Hf4ZrSnN8 (Amm2)

Hf4ZrSnN8 was built from Hf2ZrN4 (Cmcm) by replacing 50% of the Zr by Sn in an ordered pattern.

How was it computed?
HSE06: hybrid DFT (VASP), gave the structure
r2SCAN: meta-GGA DFT (VASP), relaxed for itself
PET-OMAD-S: machine-learned potential, relaxed for itself

Computing times, on virtual CPUs of a shared AMD EPYC server
Method | k-points | One run
HSE06 (VASP) | 5×5×2 | 82 min on 16 CPUs
r2SCAN (VASP) | 9×9×3 | 2.8 min on 6 CPUs
mBJ (VASP) | 9×9×3 | 33 min on 2 CPUs
mTASK (VASP) | 9×9×3 | 5.7 min on 2 CPUs
PET-OMAD-S | n/a | under 1 s on 1 CPU
One run is the wall time to compute the 14-atom cell from scratch, at fixed geometry with those k-points, plus any analysis of its bands, orbitals and charges, which differs between methods. Semilocal runs correct the energies, forces and stresses of HSE06 (VASP) for a coarse k-mesh, and a single run's time leaves them out.

A machine-learned potential finds that this structure, once disturbed, distorts and gains at least 6 meV per atom. The HSE06 k-mesh is coarse, which can put its gap about 0.05 eV off.

Where are the atoms?
The crystal is orthorhombic (Amm2). Its primitive cell in extended XYZ format, in Å:
14
Lattice="1.5457 -5.1438 0 1.5457 5.1438 0 0 0 10.4765" pbc="T T T"
N 1.546 5.09 10.365
N 1.546 5.09 5.35
N 1.546 -0.213 2.619
N 1.546 0.288 7.857
N 1.546 -2.381 6.505
N 1.546 2.373 4.01
N 1.546 2.373 1.229
N 1.546 -2.381 9.21
Sn 1.546 -3.891 2.619
Zr 1.546 3.976 7.857
Hf 1.546 -1.356 0.716
Hf 1.546 1.337 9.676
Hf 1.546 1.337 6.039
Hf 1.546 -1.356 4.522

What does the calculation predict?
Method | Band gap (eV) | Formation energy (eV/atom) | Volume per atom (Å³) | Harmonic-mean electron mass (m_e)
HSE06 | 0.98 | −1.402 | 11.90 | n/a
r2SCAN | 0.46 | −1.546 | 12.01 | 0.432
PET-OMAD-S | n/a | −1.425 | 11.85 | n/a

In HSE06 the gap is indirect; the valence edge is mainly N p. Local-orbital PBEsol in the program SIESTA disagrees on the band gap, giving 0.05 eV. PBEsol in the program VASP disagrees on the band gap, giving 0.07 eV.

What is known of its stability?
At 0 K, PBEsol in the program VASP finds it unstable against strain.